Computed properties of Hf2NbCr2N5 (R3m)

The starting structure is that of HfN (Fm-3m), with 1/5 of the Hf replaced by Nb and 2/5 of the Hf replaced by Cr in one ordered arrangement.

Structure relaxed by LDA in the program VASP. Also run on that structure: r2SCAN+rVV10 (VASP). Relaxed separately: the machine-learned potential MACE-MPA-0.

Computing times, on virtual CPUs of a shared server
Method | k-points | Work | Runs | Total CPU time
LDA (VASP) | 11×11×11 | 5 cells of 10 atoms, relaxed | 29 | 19 h
r2SCAN+rVV10 (VASP) | 11×11×11 | 2 cells of 10 atoms, fixed geometry | 8 | 15 h
MACE-MPA-0 | n/a | 5 cells of 10 atoms, relaxed, some with phonons and elastic constants | 123 | 2.1 min
This crystal was computed as one of a series. A total includes any relaxation, mostly from another method's geometry, and further runs for band edges, spin states, other properties or references, whose cells and meshes can differ.

The density of states is a broadened average over interpolated bands, and can be 20% or more from the value at the Fermi level itself. The spins were started parallel, and another order may lie lower.

data_Hf2NbCr2N5
_symmetry_space_group_name_H-M 'R3m'
_symmetry_Int_Tables_number 160
_cell_length_a 3.066
_cell_length_b 3.066
_cell_length_c 35.974
_cell_angle_alpha 90
_cell_angle_beta 90
_cell_angle_gamma 120
loop_
_atom_site_label
_atom_site_fract_x
_atom_site_fract_y
_atom_site_fract_z
N1 0 0 0.3006
N2 0 0 0.9081
N3 0 0 0.5026
N4 0 0 0.0961
N5 0 0 0.6921
Cr1 0 0 0.9985
Cr2 0 0 0.6029
Nb1 0 0 0.3937
Hf1 0 0 0.2066
Hf2 0 0 0.7988

At 0 K, MACE-MPA-0 finds it unstable, with imaginary vibration in a supercell of 40 atoms (down to 58i cm⁻¹).

Formation energy (eV/atom): LDA gives −1.396, MACE-MPA-0 gives −1.088
Spin moment per atom (μB): LDA gives 0.38, r2SCAN+rVV10 gives 0.46
Volume per atom (Å³): LDA gives 9.76, MACE-MPA-0 gives 10.38
Bulk modulus (GPa): MACE-MPA-0 gives 242
Density of states at E_F (states/eV per atom): LDA gives 0.47, r2SCAN+rVV10 gives 0.29

It has no band gap in LDA.